Relaxed structures: MgSeO4

In MgSeO4, every Mg atom was replaced by Cu, Zn or Cd. Each began in the structure of MgSeO4, and the atoms and the lattice relaxed within its symmetry.

CuSeO4 (Cmcm), spin-polarized, unstable to distortion according to a learned potential, relaxed in PBE (VASP):
{"group": "Cmcm", "cell": {"a": 5.583, "b": 8.163, "c": 6.703}, "sites": [["Cu", "4a", 0, 0, 0], ["O", "8f", 0, 0.2368, 0.0387], ["O", "8g", 0.2477, 0.4685, 0.25], ["Se", "4c", 0, 0.346, 0.25]]}
